Relaxed structures: Si6Ge5Sn

One point defect at a time was put into Si6Ge5Sn: Si vacancy (site 4 of 6); Ge interstitial; Sn interstitial. The perfect cell has 36 atoms. Its lattice was held, and the atoms relaxed.

Si6Ge5Sn (P3m1), relaxed in PBE (GPAW):
{"group": "P3m1", "cell": {"a": 4.02, "c": 19.716}, "sites": [["Ge", "1b", "1/3", "2/3", 0.0763], ["Ge", "1b", "1/3", "2/3", 0.4667], ["Ge", "1b", "1/3", "2/3", 0.9495], ["Ge", "1c", "2/3", "1/3", 0.3047], ["Ge", "1c", "2/3", "1/3", 0.7869], ["Si", "1a", 0, 0, 0.1162], ["Si", "1a", 0, 0, 0.6271], ["Si", "1a", 0, 0, 0.7471], ["Si", "1b", "1/3", "2/3", 0.5903], ["Si", "1c", "2/3", "1/3", 0.4268], ["Si", "1c", "2/3", "1/3", 0.91], ["Sn", "1a", 0, 0, 0.2485]]}

A neutral Si vacancy (site 4 of 6) in Si6Ge5Sn (P3m1), 36-atom cell, spin-polarized, relaxed in PBE (GPAW):
{"group": "P31m", "cell": {"a": 6.962, "c": 19.716}, "sites": [["Ge", "1a", 0, 0, 0.0548], ["Ge", "1a", 0, 0, 0.433], ["Ge", "1a", 0, 0, 0.9265], ["Ge", "2b", "1/3", "2/3", 0.0547], ["Ge", "2b", "1/3", "2/3", 0.5382], ["Ge", "2b", "1/3", "2/3", 0.9268], ["Ge", "3c", 0, 0.6654, 0.2196], ["Ge", "3c", 0, 0.6677, 0.6904], ["Si", "2b", "1/3", "2/3", 0.4147], ["Si", "3c", 0, 0.33, 0.2605], ["Si", "3c", 0, 0.3335, 0.3812], ["Si", "3c", 0, 0.3341, 0.8858], ["Si", "3c", 0, 0.6663, 0.0952], ["Si", "3c", 0, 0.7012, 0.5675], ["Sn", "3c", 0, 0.3306, 0.7521]]}

A neutral Ge interstitial in Si6Ge5Sn (P3m1), 36-atom cell, spin-polarized, relaxed in PBE (GPAW):
37
Lattice="6.0296 -3.4812 0 -6.0296 -3.4812 0 0 0 -19.7163" pbc="T T T"
Ge -0.053 -2.288 -18.417
Ge -2.063 -5.769 -18.309
Ge 1.957 -5.769 -18.302
Si 5.967 -3.47 -17.6
Si -2.04 -3.445 -17.601
Si 1.943 -3.43 -17.6
Sn 1.418 -3.373 -15.047
Sn -1.727 -3.021 -15.047
Sn 0.147 -0.468 -15.046
Ge 1.956 -5.769 -13.763
Ge -3.446 -4.961 -13.48
Ge -0.678 -4.981 -13.479
Ge 3.953 -3.889 -13.478
Si -0.122 -4.615 -11.136
Si 3.996 -4.553 -11.136
Si 1.99 -1.188 -11.137
Ge 1.955 -5.773 -10.495
Ge -0.055 -2.292 -10.418
Ge 3.964 -2.291 -10.246
Si 1.955 -5.772 -8.045
Si -0.055 -2.291 -8.001
Si 3.965 -2.29 -7.884
Si -0.036 -6.939 -7.296
Si 1.94 -3.463 -7.295
Si -2.068 -3.431 -7.295
Si 1.942 -3.456 -4.965
Si 5.987 -3.459 -4.965
Si -2.062 -3.435 -4.965
Ge -4.062 -4.611 -4.214
Ge -0.061 -4.621 -4.214
Ge 3.96 -4.6 -4.214
Si -4.061 -4.605 -1.823
Si -0.055 -4.622 -1.823
Si 3.956 -4.602 -1.823
Ge -2.063 -5.77 -1.061
Ge 1.956 -5.77 -1.055
Ge -0.053 -2.289 -1.138

A neutral Sn interstitial in Si6Ge5Sn (P3m1), 36-atom cell, relaxed in PBE (GPAW):
37
Lattice="6.0296 -3.4812 0 -6.0296 -3.4812 0 0 0 -19.7163" pbc="T T T"
Ge 0.012 -2.28 -18.465
Ge -3.998 -2.313 -18.352
Ge -1.966 -5.772 -18.341
Si 2.013 -3.455 -17.752
Si -5.991 -3.478 -17.612
Si -1.971 -3.435 -17.643
Sn 1.746 -2.967 -15.249
Sn -1.476 -3.376 -15.087
Sn -0.056 -0.529 -15.051
Ge 4.017 -2.368 -13.89
Sn 0.693 -4.914 -13.458
Ge -3.862 -3.936 -13.451
Ge -2.455 -1.453 -13.449
Si -3.99 -4.555 -11.098
Si -1.969 -1.199 -11.087
Si 0.091 -4.608 -10.968
Ge -1.975 -5.79 -10.432
Ge 0.064 -2.273 -10.339
Ge -3.951 -2.296 -10.202
Si -1.96 -5.769 -7.998
Si 0.061 -2.278 -7.939
Si -3.957 -2.286 -7.843
Si 0.039 -6.926 -7.266
Si -1.935 -3.458 -7.266
Si 2.069 -3.428 -7.263
Si 0.038 -6.933 -4.942
Si -1.945 -3.454 -4.941
Si 2.058 -3.432 -4.943
Ge -3.965 -4.598 -4.211
Ge 0.059 -4.615 -4.21
Ge 4.055 -4.606 -4.217
Si -3.965 -4.603 -1.828
Si 0.05 -4.615 -1.83
Si 4.045 -4.596 -1.837
Ge 0.033 -2.278 -1.176
Ge -1.957 -5.763 -1.087
Ge 2.053 -5.772 -1.094
